Computed properties of Ba2Ca8ZnCd (I4/mmm)

This crystal was modelled from BaCa4Zn (P4/mmm) by replacing 50% of the Zn by Cd in an ordered pattern.

Method
Structure relaxed by r2SCAN in our DFT code. Relaxed separately: the hybrid HSE06 (our DFT code), PBEsol (our DFT code) and the machine-learned potential MACE-MPA-0.

Computing times, on virtual CPUs of a shared AMD EPYC server
Method | k-points | One run
r2SCAN (our DFT code) | 6×6×6 | 2.6 min on 1 CPU
PBEsol (our DFT code) | 6×6×6 | 73 s on 1 CPU
r2SCAN+SOC (our DFT code) | 6×6×6 | 1.8 min on 4 CPUs
HSE12s (our DFT code) | 6×6×6 | 75 s on 16 CPUs
HSE06 (our DFT code) | 6×6×6 | 62 s on 16 CPUs
MACE-MPA-0 | n/a | under 1 s on 1 CPU
One run is the wall time to compute the 12-atom cell from scratch, at fixed geometry with those k-points, plus any analysis of its bands, orbitals and charges, which differs between methods.

HSE06 tends to make a metal's bands too wide and its moments too large, so a GGA is often nearer to measurement. The density of states is a broadened average over interpolated bands, and can be 20% or more from the value at the Fermi level itself.

Structure
{"space_group": "I4/mmm (No. 139)", "abc_angstrom": [5.515, 5.515, 31.841], "angles": [90, 90, 90], "sites": [["Ca", "8g", 0, 0.5, 0.0558], ["Ca", "4e", 0, 0, 0.3541], ["Ca", "4e", 0, 0, 0.1462], ["Cd", "2b", 0, 0, 0.5], ["Zn", "2a", 0, 0, 0], ["Ba", "4d", 0, 0.5, 0.25]]}

Properties
Property | Method and value
Formation energy (eV/atom) | r2SCAN gives −0.069, HSE06 gives −0.055, PBEsol gives −0.066, MACE-MPA-0 gives −0.081
Volume per atom (Å³) | r2SCAN gives 40.35, HSE06 gives 41.41, PBEsol gives 37.83, MACE-MPA-0 gives 40.10
Bulk modulus (GPa) | PBEsol gives 19, MACE-MPA-0 gives 17
Density of states within 0.4 eV of E_F (states/eV per atom) | r2SCAN gives 1.07, HSE06 gives 0.90, PBEsol gives 1.17
Shear modulus (GPa) | PBEsol gives 10, MACE-MPA-0 gives 10
Debye temperature from elasticity (K) | PBEsol gives 188, MACE-MPA-0 gives 186

It has no band gap in r2SCAN. It has none in HSE12s or HSE06 either.

Stability
At 0 K, r2SCAN finds no imaginary vibration at the zone centre, though local-orbital optB88-vdW in the program CP2K finds it unstable, with imaginary vibration at the zone centre (down to 44i cm⁻¹).